Relaxed structures: AlSiS

Biaxial strain was applied to AlSiS in the (0001) plane. Positive strain is tensile. Indices refer to the conventional cell of the ordered crystal (R-3m). The atoms and the rest of the lattice relaxed, so that the only stress is the imposed one.

AlSiS (R-3m), relaxed in r2SCAN+rVV10 (VASP):
{"group": "R-3m", "cell": {"a": 3.695, "c": 32.506}, "sites": [["Al", "6c", 0, 0, 0.2544], ["S", "6c", 0, 0, 0.3827], ["Si", "6c", 0, 0, 0.1798]]}

AlSiS (R-3m), relaxed in LDA (SIESTA):
{"group": "R-3m", "cell": {"a": 3.672, "c": 32.166}, "sites": [["Al", "6c", 0, 0, 0.2554], ["S", "6c", 0, 0, 0.3805], ["Si", "6c", 0, 0, 0.1802]]}

AlSiS (R-3m), -0.75% biaxial strain in the (0001) plane, relaxed in r2SCAN+D3(BJ) (VASP):
{"group": "R-3m", "cell": {"a": 3.661, "c": 32.607}, "sites": [["Al", "6c", 0, 0, 0.2542], ["S", "6c", 0, 0, 0.3826], ["Si", "6c", 0, 0, 0.18]]}

AlSiS (R-3m), -0.75% biaxial strain in the (0001) plane, relaxed in rev-vdW-DF2 (Quantum ESPRESSO):
{"group": "R-3m", "cell": {"a": 3.687, "c": 32.715}, "sites": [["Al", "6c", 0, 0, 0.2545], ["S", "6c", 0, 0, 0.3818], ["Si", "6c", 0, 0, 0.1801]]}

AlSiS (R-3m), -0.75% biaxial strain in the (0001) plane, relaxed in r2SCAN+rVV10 (VASP):
{"group": "R-3m", "cell": {"a": 3.668, "c": 32.657}, "sites": [["Al", "6c", 0, 0, 0.2543], ["S", "6c", 0, 0, 0.3825], ["Si", "6c", 0, 0, 0.18]]}

AlSiS (R-3m), -0.75% biaxial strain in the (0001) plane, relaxed in LDA (SIESTA):
{"group": "R-3m", "cell": {"a": 3.645, "c": 32.346}, "sites": [["Al", "6c", 0, 0, 0.2551], ["S", "6c", 0, 0, 0.3805], ["Si", "6c", 0, 0, 0.1803]]}

AlSiS (R-3m), +0.75% biaxial strain in the (0001) plane, relaxed in r2SCAN+D3(BJ) (VASP):
{"group": "R-3m", "cell": {"a": 3.716, "c": 32.286}, "sites": [["Al", "6c", 0, 0, 0.2546], ["S", "6c", 0, 0, 0.3829], ["Si", "6c", 0, 0, 0.1797]]}

AlSiS (R-3m), +0.75% biaxial strain in the (0001) plane, relaxed in rev-vdW-DF2 (Quantum ESPRESSO):
{"group": "R-3m", "cell": {"a": 3.743, "c": 32.383}, "sites": [["Al", "6c", 0, 0, 0.2549], ["S", "6c", 0, 0, 0.382], ["Si", "6c", 0, 0, 0.1798]]}

AlSiS (R-3m), +0.75% biaxial strain in the (0001) plane, relaxed in r2SCAN+rVV10 (VASP):
{"group": "R-3m", "cell": {"a": 3.723, "c": 32.34}, "sites": [["Al", "6c", 0, 0, 0.2547], ["S", "6c", 0, 0, 0.3828], ["Si", "6c", 0, 0, 0.1797]]}

AlSiS (R-3m), +0.75% biaxial strain in the (0001) plane, relaxed in LDA (SIESTA):
{"group": "R-3m", "cell": {"a": 3.7, "c": 31.988}, "sites": [["Al", "6c", 0, 0, 0.2556], ["S", "6c", 0, 0, 0.3806], ["Si", "6c", 0, 0, 0.18]]}

AlSiS (R-3m), +1.5% biaxial strain in the (0001) plane, relaxed in r2SCAN+D3(BJ) (VASP):
{"group": "R-3m", "cell": {"a": 3.744, "c": 32.114}, "sites": [["Al", "6c", 0, 0, 0.2548], ["S", "6c", 0, 0, 0.383], ["Si", "6c", 0, 0, 0.1795]]}

AlSiS (R-3m), +1.5% biaxial strain in the (0001) plane, relaxed in rev-vdW-DF2 (Quantum ESPRESSO):
{"group": "R-3m", "cell": {"a": 3.77, "c": 32.209}, "sites": [["Al", "6c", 0, 0, 0.2552], ["S", "6c", 0, 0, 0.3821], ["Si", "6c", 0, 0, 0.1796]]}

AlSiS (R-3m), +1.5% biaxial strain in the (0001) plane, relaxed in r2SCAN+rVV10 (VASP):
{"group": "R-3m", "cell": {"a": 3.751, "c": 32.169}, "sites": [["Al", "6c", 0, 0, 0.2549], ["S", "6c", 0, 0, 0.3829], ["Si", "6c", 0, 0, 0.1795]]}

AlSiS (R-3m), +1.5% biaxial strain in the (0001) plane, relaxed in LDA (SIESTA):
{"group": "R-3m", "cell": {"a": 3.728, "c": 31.805}, "sites": [["Al", "6c", 0, 0, 0.2559], ["S", "6c", 0, 0, 0.3807], ["Si", "6c", 0, 0, 0.1798]]}

AlSiS (R-3m), +1.5% biaxial strain in the (0001) plane, other dimensions held, relaxed in r2SCAN+D3(BJ) (VASP):
{"group": "R-3m", "cell": {"a": 3.744, "c": 32.446}, "sites": [["Al", "6c", 0, 0, 0.2541], ["S", "6c", 0, 0, 0.3839], ["Si", "6c", 0, 0, 0.1794]]}

AlSiS (R-3m), +1.5% biaxial strain in the (0001) plane, other dimensions held, relaxed in rev-vdW-DF2 (Quantum ESPRESSO):
{"group": "R-3m", "cell": {"a": 3.77, "c": 32.552}, "sites": [["Al", "6c", 0, 0, 0.2544], ["S", "6c", 0, 0, 0.383], ["Si", "6c", 0, 0, 0.1795]]}

AlSiS (R-3m), +1.5% biaxial strain in the (0001) plane, other dimensions held, relaxed in r2SCAN+rVV10 (VASP):
{"group": "R-3m", "cell": {"a": 3.751, "c": 32.506}, "sites": [["Al", "6c", 0, 0, 0.2542], ["S", "6c", 0, 0, 0.3838], ["Si", "6c", 0, 0, 0.1795]]}

AlSiS (R-3m), +1.5% biaxial strain in the (0001) plane, other dimensions held, relaxed in LDA (SIESTA):
{"group": "R-3m", "cell": {"a": 3.728, "c": 32.162}, "sites": [["Al", "6c", 0, 0, 0.2551], ["S", "6c", 0, 0, 0.3816], ["Si", "6c", 0, 0, 0.1797]]}
